Relaxed structures: Hf2ZrS3Te3

In Hf2ZrS3Te3, every Hf atom was replaced by Mo or Sn. Each began in the structure of Hf2ZrS3Te3, and the atoms and the lattice relaxed within its symmetry.

Hf2ZrS3Te3 (P3m1), relaxed in rVV10:
{"group": "P3m1", "cell": {"a": 3.822, "c": 19.119}, "sites": [["Hf", "1a", 0, 0, 0.3241], ["Hf", "1a", 0, 0, 0.6576], ["S", "1b", "1/3", "2/3", 0.0981], ["S", "1b", "1/3", "2/3", 0.397], ["S", "1c", "2/3", "1/3", 0.2518], ["Te", "1b", "1/3", "2/3", 0.7552], ["Te", "1c", "2/3", "1/3", 0.56], ["Te", "1c", "2/3", "1/3", 0.9269], ["Zr", "1a", 0, 0, 0.0292]]}

Mo2ZrS3Te3 (P3m1), unstable to distortion according to a learned potential, relaxed in rVV10:
{"group": "P3m1", "cell": {"a": 3.576, "c": 19.286}, "sites": [["Mo", "1a", 0, 0, 0.3273], ["Mo", "1a", 0, 0, 0.6494], ["S", "1b", "1/3", "2/3", 0.1094], ["S", "1b", "1/3", "2/3", 0.4007], ["S", "1c", "2/3", "1/3", 0.2544], ["Te", "1b", "1/3", "2/3", 0.7457], ["Te", "1c", "2/3", "1/3", 0.5531], ["Te", "1c", "2/3", "1/3", 0.9263], ["Zr", "1a", 0, 0, 0.0337]]}

Sn2ZrS3Te3 (P3m1), relaxed in rVV10:
{"group": "P3m1", "cell": {"a": 3.917, "c": 18.992}, "sites": [["S", "1b", "1/3", "2/3", 0.0978], ["S", "1b", "1/3", "2/3", 0.4015], ["S", "1c", "2/3", "1/3", 0.2489], ["Sn", "1a", 0, 0, 0.3246], ["Sn", "1a", 0, 0, 0.6548], ["Te", "1b", "1/3", "2/3", 0.7564], ["Te", "1c", "2/3", "1/3", 0.5535], ["Te", "1c", "2/3", "1/3", 0.9305], ["Zr", "1a", 0, 0, 0.032]]}

Mo2ZrS3Te3 (P3m1), held on the lattice of Hf2ZrS3Te3, spin-polarized, relaxed in rVV10:
{"group": "P3m1", "cell": {"a": 3.822, "c": 19.12}, "sites": [["Mo", "1a", 0, 0, 0.3302], ["Mo", "1a", 0, 0, 0.647], ["S", "1b", "1/3", "2/3", 0.1018], ["S", "1b", "1/3", "2/3", 0.3982], ["S", "1c", "2/3", "1/3", 0.2659], ["Te", "1b", "1/3", "2/3", 0.7388], ["Te", "1c", "2/3", "1/3", 0.555], ["Te", "1c", "2/3", "1/3", 0.9299], ["Zr", "1a", 0, 0, 0.0332]]}
